Crystal record: Li2Ga2Se3Te (P3m1)

Li2Ga2Se3Te was derived from In2Ga2Se3Te (P3m1; itself made from GaSe by substitution) by replacing In by Li.

Method
PBE+D3(BJ): plane-wave DFT, gave the structure

Computing times, on virtual CPUs of a shared Intel Xeon (Granite Rapids) server
Method | k-points | One run
PBE+D3(BJ) | 11×11×2 | 75 s on 1 CPU
One run is the wall time to compute the 8-atom cell from scratch, at fixed geometry with those k-points, plus any analysis of its bands, orbitals and charges, which differs between methods.

An atom moved by 1.1 Å as the cell relaxed, so its bonds may not be those that it was built with. The cell's proportions changed by 32% as it relaxed. A machine-learned potential finds that this structure, once disturbed, distorts and gains at least 107 meV per atom. The density of states is a broadened average over interpolated bands, and can be 20% or more from the value at the Fermi level itself. The orbitals' densities at the program's own Fermi level add up to more than the PBE+D3(BJ) density of states. Two such values in three are over 10% too low, and some by half.

Structure
The crystal is trigonal (P3m1). Its primitive cell in JSON:
{"lattice_angstrom": [[2.0974, -3.6328, 0.0], [-4.1948, 0.0, 0.0], [0.0, 0.0, -13.0607]], "species": ["Ga", "Ga", "Se", "Se", "Se", "Li", "Li", "Te"], "fractional": [[0.3333, 0.6667, 0.9309], [0.0, 0.0, 0.3298], [0.0, 0.0, 0.1506], [0.6667, 0.3333, 0.4076], [0.6667, 0.3333, 0.5955], [0.3333, 0.6667, 0.1333], [0.0, 0.0, 0.6225], [0.0, 0.0, 0.83]]}

Stability
At 0 K, PBE+D3(BJ) finds it unstable, with imaginary vibration at the zone centre (down to 35i cm⁻¹).

Properties
Property | PBE+D3(BJ)
Formation energy (eV/atom) | −0.476
Volume per atom (Å³) | 24.88
Density of states at E_F (states/eV per atom) | 0.22
Highest phonon at Γ (cm⁻¹) | 415

It has no band gap in PBE+D3(BJ), and the states at the Fermi level are mainly Se p, Ga s and Te p.